Relaxed structures: Cu2Al5

Biaxial strain was applied to Cu2Al5 in the (100) plane. Positive strain is tensile. The atoms and the rest of the lattice relaxed, so that the only stress is the imposed one.

Cu2Al5 (I4/mmm), relaxed in r2SCAN (VASP):
{"group": "I4/mmm", "cell": {"a": 2.787, "c": 26.028}, "sites": [["Al", "2a", 0, 0, 0], ["Al", "4e", 0, 0, 0.1575], ["Al", "4e", 0, 0, 0.4212], ["Cu", "4e", 0, 0, 0.2808]]}

Cu2Al5 (I4/mmm), relaxed in PBEsol (VASP):
{"group": "I4/mmm", "cell": {"a": 2.798, "c": 26.082}, "sites": [["Al", "2a", 0, 0, 0], ["Al", "4e", 0, 0, 0.1588], ["Al", "4e", 0, 0, 0.4206], ["Cu", "4e", 0, 0, 0.2802]]}

Cu2Al5 (I4/mmm), -0.75% biaxial strain in the (100) plane, relaxed in r2SCAN (VASP):
{"group": "Immm", "cell": {"a": 2.766, "b": 2.804, "c": 25.832}, "sites": [["Al", "2b", 0, 0.5, 0.5], ["Al", "4j", 0, 0.5, 0.0788], ["Al", "4j", 0, 0.5, 0.3425], ["Cu", "4j", 0, 0.5, 0.2193]]}

Cu2Al5 (I4/mmm), -0.75% biaxial strain in the (100) plane, relaxed in PBEsol (VASP):
{"group": "Immm", "cell": {"a": 2.777, "b": 2.816, "c": 25.888}, "sites": [["Al", "2a", 0, 0, 0], ["Al", "4i", 0, 0, 0.1587], ["Al", "4i", 0, 0, 0.4206], ["Cu", "4i", 0, 0, 0.2802]]}

Cu2Al5 (I4/mmm), -1.5% biaxial strain in the (100) plane, relaxed in r2SCAN (VASP):
{"group": "Immm", "cell": {"a": 2.745, "b": 2.842, "c": 25.637}, "sites": [["Al", "2a", 0, 0, 0], ["Al", "4i", 0, 0, 0.1574], ["Al", "4i", 0, 0, 0.4214], ["Cu", "4i", 0, 0, 0.2807]]}

Cu2Al5 (I4/mmm), -1.5% biaxial strain in the (100) plane, relaxed in PBEsol (VASP):
{"group": "Immm", "cell": {"a": 2.756, "b": 2.86, "c": 25.692}, "sites": [["Al", "2b", 0, 0.5, 0.5], ["Al", "4j", 0, 0.5, 0.0791], ["Al", "4j", 0, 0.5, 0.3413], ["Cu", "4j", 0, 0.5, 0.2199]]}

Cu2Al5 (I4/mmm), -2.25% biaxial strain in the (100) plane, relaxed in r2SCAN (VASP):
{"group": "Immm", "cell": {"a": 2.724, "b": 2.874, "c": 25.442}, "sites": [["Al", "2b", 0, 0.5, 0.5], ["Al", "4j", 0, 0.5, 0.0784], ["Al", "4j", 0, 0.5, 0.3425], ["Cu", "4j", 0, 0.5, 0.2194]]}

Cu2Al5 (I4/mmm), -2.25% biaxial strain in the (100) plane, relaxed in PBEsol (VASP):
{"group": "Immm", "cell": {"a": 2.735, "b": 2.893, "c": 25.497}, "sites": [["Al", "2b", 0, 0.5, 0.5], ["Al", "4j", 0, 0.5, 0.079], ["Al", "4j", 0, 0.5, 0.3412], ["Cu", "4j", 0, 0.5, 0.22]]}

Cu2Al5 (I4/mmm), -2.25% biaxial strain in the (100) plane, other dimensions held, relaxed in r2SCAN (VASP):
{"group": "Immm", "cell": {"a": 2.724, "b": 2.787, "c": 25.442}, "sites": [["Al", "2a", 0, 0, 0], ["Al", "4i", 0, 0, 0.1568], ["Al", "4i", 0, 0, 0.4216], ["Cu", "4i", 0, 0, 0.2809]]}

Cu2Al5 (I4/mmm), -2.25% biaxial strain in the (100) plane, other dimensions held, relaxed in PBEsol (VASP):
{"group": "Immm", "cell": {"a": 2.735, "b": 2.798, "c": 25.497}, "sites": [["Al", "2a", 0, 0, 0], ["Al", "4i", 0, 0, 0.1579], ["Al", "4i", 0, 0, 0.4211], ["Cu", "4i", 0, 0, 0.2804]]}
